Relaxed structures: Na4RuH6

In Na4RuH6, one Ru atom in 4 was replaced by Mn or Rh. All runs used one cell of 44 atoms, in which the atoms and the lattice relaxed.

Na4RuH6 (R-3c), relaxed in r2SCAN:
{"group": "R-3c", "cell": {"a": 9.043, "c": 11.264}, "sites": [["H", "36f", 0.0307, 0.1706, 0.4115], ["Na", "6a", 0, 0, 0.25], ["Na", "18e", 0, 0.3801, 0.25], ["Ru", "6b", 0, 0, 0]]}

Na4RuH6 (R-3c), relaxed in PBEsol:
{"group": "R-3c", "cell": {"a": 9.049, "c": 11.319}, "sites": [["H", "36f", 0.0309, 0.17, 0.4126], ["Na", "6a", 0, 0, 0.25], ["Na", "18e", 0, 0.3823, 0.25], ["Ru", "6b", 0, 0, 0]]}

Mn substituting for Ru in Na4RuH6 (R-3c), 1 in 4, spin-polarized, relaxed in r2SCAN:
{"group": "R-3", "cell": {"a": 9.017, "c": 22.471}, "sites": [["H", "18f", 0.0297, 0.8628, 0.0439], ["H", "18f", 0.03, 0.1705, 0.7943], ["H", "18f", 0.03, 0.171, 0.2945], ["H", "18f", 0.0305, 0.8595, 0.5443], ["Mn", "3a", 0, 0, 0], ["Na", "6c", 0, 0, 0.1245], ["Na", "6c", 0, 0, 0.3751], ["Na", "18f", 0.0002, 0.6214, 0.1249], ["Na", "18f", 0.0011, 0.6213, 0.6251], ["Ru", "3b", 0, 0, 0.5], ["Ru", "6c", 0, 0, 0.2501]]}

Mn substituting for Ru in Na4RuH6 (R-3c), 1 in 4, spin-polarized, relaxed in PBEsol:
{"group": "R-3", "cell": {"a": 9.016, "c": 22.597}, "sites": [["H", "18f", 0.0297, 0.8647, 0.0432], ["H", "18f", 0.03, 0.17, 0.7936], ["H", "18f", 0.0303, 0.1706, 0.2939], ["H", "18f", 0.0307, 0.8601, 0.5437], ["Mn", "3a", 0, 0, 0], ["Na", "6c", 0, 0, 0.1246], ["Na", "6c", 0, 0, 0.3751], ["Na", "18f", 0.0001, 0.6193, 0.1249], ["Na", "18f", 0.0015, 0.6193, 0.6252], ["Ru", "3b", 0, 0, 0.5], ["Ru", "6c", 0, 0, 0.2502]]}

Rh substituting for Ru in Na4RuH6 (R-3c), 1 in 4, spin-polarized, relaxed in r2SCAN:
{"group": "R-3", "cell": {"a": 9.071, "c": 22.615}, "sites": [["H", "18f", 0.0281, 0.8581, 0.2945], ["H", "18f", 0.03, 0.8602, 0.7939], ["H", "18f", 0.0343, 0.1683, 0.0433], ["H", "18f", 0.0344, 0.1718, 0.5444], ["Na", "6c", 0, 0, 0.1257], ["Na", "6c", 0, 0, 0.3754], ["Na", "18f", 0.0002, 0.6153, 0.874], ["Na", "18f", 0.0041, 0.6252, 0.3751], ["Rh", "3a", 0, 0, 0], ["Ru", "3b", 0, 0, 0.5], ["Ru", "6c", 0, 0, 0.2504]]}

Rh substituting for Ru in Na4RuH6 (R-3c), 1 in 4, spin-polarized, relaxed in PBEsol:
{"group": "R-3", "cell": {"a": 9.076, "c": 22.72}, "sites": [["H", "18f", 0.0281, 0.1694, 0.2939], ["H", "18f", 0.0305, 0.1694, 0.7932], ["H", "18f", 0.0343, 0.8669, 0.0427], ["H", "18f", 0.0351, 0.8638, 0.5438], ["Na", "6c", 0, 0, 0.1258], ["Na", "6c", 0, 0, 0.3755], ["Na", "18f", 0.0003, 0.3869, 0.8739], ["Na", "18f", 0.0044, 0.3802, 0.3751], ["Rh", "3a", 0, 0, 0], ["Ru", "3b", 0, 0, 0.5], ["Ru", "6c", 0, 0, 0.2504]]}
